Ta4W5 (C2/m)

This crystal was built from V4W5 (C2/m) by replacing V by Ta.

How was it computed?
We optimised the atoms and lattice with plane-wave r2SCAN in VASP, keeping the symmetry. For comparison we relaxed it with the machine-learned potential PET-OMat-S.

Computing times, on virtual CPUs of a shared AMD EPYC server
Method | k-points | One run
r2SCAN (VASP) | 8×8×8 | not given
r2SCAN (GPAW) | 8×8×8 | 17 min on 8 CPUs
PET-OMat-S | n/a | under 1 s on 1 CPU
One run is the wall time to compute the 9-atom cell from scratch, at fixed geometry with those k-points, plus any analysis of its bands, orbitals and charges, which differs between methods.

The density of states is a broadened average over interpolated bands, and can be 20% or more from the value at the Fermi level itself.

What does the calculation predict?
Formation energy (eV/atom): r2SCAN gives −0.106, PET-OMat-S gives −0.100
Volume per atom (Å³): r2SCAN gives 16.77, PET-OMat-S gives 16.99
Bulk modulus (GPa): PET-OMat-S gives 243
Density of states at E_F (states/eV per atom): r2SCAN gives 0.59

It has no band gap in r2SCAN, and the states at the Fermi level are mainly W d and Ta d.

What is known of its stability?
At 0 K, PET-OMat-S finds no imaginary vibration in a supercell of 72 atoms.

Where are the atoms?
The crystal is monoclinic (C2/m). Its primitive cell in POSCAR format:
Ta4W5
1.0
4.8869 -2.2648 0.0089
4.8869 2.2648 0.0089
-4.8726 0 6.8108
Ta W
4 5
Direct
0.0046 0.0046 0.332
0.9954 0.9954 0.668
0.3365 0.3365 0.7784
0.6635 0.6635 0.2216
0 0 0
0.3376 0.3376 0.4431
0.6624 0.6624 0.5569
0.3264 0.3264 0.1087
0.6736 0.6736 0.8913